Relaxed structures: H2CdO2

The crystal structure of H2CdO2 was changed from P-3m1 to Cm or P3m1. The composition was held, and the atoms and the lattice relaxed within each structure's symmetry.

H2CdO2 (Cm), relaxed in PBE+D3(BJ) (VASP):
{"group": "Cm", "cell": {"a": 6.614, "b": 10.18, "c": 3.463, "beta": 119.95}, "sites": [["Cd", "4b", 0.4694, 0.3447, 0.9643], ["H", "2a", 0.1922, 0.5, 0.1865], ["H", "2a", 0.295, 0, 0.9399], ["H", "4b", 0.4839, 0.1357, 0.4701], ["O", "2a", 0.2895, 0, 0.2169], ["O", "2a", 0.3624, 0.5, 0.347], ["O", "4b", 0.0837, 0.2841, 0.5754]]}

H2CdO2 (P3m1), unstable to distortion according to a learned potential, relaxed in PBE+D3(BJ) (VASP):
{"group": "P3m1", "cell": {"a": 3.816, "c": 4.214}, "sites": [["Cd", "1b", "1/3", "2/3", 0.9761], ["H", "1a", 0, 0, 0.0152], ["H", "1c", "2/3", "1/3", 0.4422], ["O", "1a", 0, 0, 0.7812], ["O", "1c", "2/3", "1/3", 0.2107]]}
